CuZr2N (R3m)

This crystal was derived from MgZr2N (R3m) by replacing Mg by Cu.

r2SCAN: meta-GGA DFT (our DFT code), gave the structure
PBEsol: plane-wave DFT (our DFT code), relaxed for itself

Computing times, on virtual CPUs of a shared AMD EPYC server
Method | k-points | One run
r2SCAN (our DFT code) | 13×13×13 | 78 s on 1 CPU
PBEsol (our DFT code) | 13×13×13 | 48 s on 1 CPU
rSCAN (VASP) | 13×13×13 | not given
HSE06 (our DFT code) | 11×11×11 | 61 s on 8 CPUs
One run is the wall time to compute the 4-atom cell from scratch, at fixed geometry with those k-points, plus any analysis of its bands, orbitals and charges, which differs between methods.

The plasma energy is the unscreened one, from the bands' slopes on the Fermi surface, which was sampled on a fine grid of its own, and not on the k-mesh. It is not the plasmon's energy, which is shifted by transitions between bands. Among metals that have been measured, Drude fits to optical data mostly come within 10% of such values for simple and noble metals. They are up to about 40% lower for transition metals and their compounds, and lower still for strongly correlated ones. The mean over directions is a root mean square. The product ρλ of resistivity and mean free path follows from the Fermi surface alone, which was sampled on a fine grid of its own, and not on the k-mesh. It assumes one mean free path λ for all electrons, and gives neither ρ nor λ by itself. The smaller it is, the less resistivity a thin film's or wire's surfaces add. As a guide to real films it is rough: among metals that have been measured, fits to resistivity against thickness match it for some, and are larger for most, at times tenfold. The mean over directions is a harmonic one.

Property | Method and value
Formation energy (eV/atom) | r2SCAN gives −0.897, PBEsol gives −0.907
Volume per atom (Å³) | r2SCAN gives 15.45, PBEsol gives 15.05
Drude plasma energy (mean over directions), in eV | r2SCAN gives 2.84, PBEsol gives 2.66
Resistivity times mean free path, ρλ (mean over directions), in 10⁻¹⁶ Ω m² | r2SCAN gives 25.5, PBEsol gives 27.4

It has no band gap in r2SCAN. It has none in HSE06 either. VdW-DF2 in the program VASP disagrees on the volume per atom, giving 16.60 Å³.

At 0 K, PBEsol finds an imaginary vibration in a supercell of 500 atoms, which may only come from too few k-points.

The crystal is trigonal, R3m (No. 160, hexagonal axes), with a = 3.252 Å, c = 20.249 Å. Its sites are N 3a (0, 0, 0.8304); Cu 3a (0, 0, 0.0001); Zr 3a (0, 0, 0.2304), 3a (0, 0, 0.4376).